Crystal record: SrNiAgSi (R3m)

SrNiAgSi was built from SrNiCuSi (R3m) by replacing Cu by Ag.

VASP relaxed the cell in r2SCAN, with PBE PAW potentials (Si, Ni, Sr_sv, Ag), a 500 eV cutoff, Gaussian smearing of 0.1 eV. That geometry also served for the hybrid HSE06 (VASP). A copy was also relaxed with PBEsol (VASP) and the machine-learned potential SevenNet-l3i5.

Computing times, on virtual CPUs of a shared Intel Xeon server
Method | k-points | One run
r2SCAN (VASP) | 11×11×11 | not given
r2SCAN (GPAW) | 11×11×11 | 7.7 min on 8 CPUs
PBEsol (VASP) | 11×11×11 | not given
rSCAN (VASP) | 11×11×11 | not given
r2SCAN-L (VASP) | 11×11×11 | not given
HSE06 (VASP) | 10×10×10 | not given
SevenNet-l3i5 | n/a | under 1 s on 1 CPU
PBEsol+DMFT (w2dynamics) | 12×12×12 | not given
One run is the wall time to compute the 4-atom cell from scratch, at fixed geometry with those k-points, plus any analysis of its bands, orbitals and charges, which differs between methods. HSE06 (VASP) takes its exact exchange from every second k-point along each axis. DMFT's k-points and times are for primitive cells, which can have fewer atoms, and one run covers its bands and all the iterations of its loop.

The properties listed below are for a state with no moment on Ni. The Fermi velocity is from interpolated bands, which at times puts it 10 to 20% too low. HSE06 tends to make a metal's bands too wide and its moments too large, so a GGA is often nearer to measurement. The density of states is a broadened average over interpolated bands, and can be 20% or more from the value at the Fermi level itself.

Property | r2SCAN | HSE06 | PBEsol | SevenNet-l3i5
Formation energy (eV/atom) | −0.286 | n/a | −0.314 | −0.313
Volume per atom (Å³) | 20.68 | n/a | 20.18 | 20.86
Bulk modulus (GPa) | n/a | n/a | n/a | 64
Density of states at E_F (states/eV per atom) | 0.44 | 0.34 | 0.49 | n/a
Mean Fermi velocity (10⁵ m/s) | 5.9 | 7.4 | 5.6 | n/a

It has no band gap in r2SCAN. It has none in HSE06 either. Dynamical mean-field theory (PBEsol+DMFT in w2dynamics; U = 8.5 eV and J = 0.93 eV on Ni d) describes the paramagnet at 600 K. Such results depend on U and J. The paramagnet is a Fermi liquid. It has a mass enhancement of 1.2 and no large unscreened d moment.

At 0 K, SevenNet-l3i5 finds no imaginary vibration in a supercell of 32 atoms.

The crystal is trigonal (R3m). Its primitive cell in POSCAR format:
SrNiAgSi
1.0
4.1929 0 0
-2.0965 -3.6312 0
0 2.4208 -5.4322
Si Ni Ag Sr
1 1 1 1
Direct
0.5213 0.0425 0.5638
0.1915 0.383 0.5745
0.8002 0.6004 0.4006
0.9966 0.9931 0.9897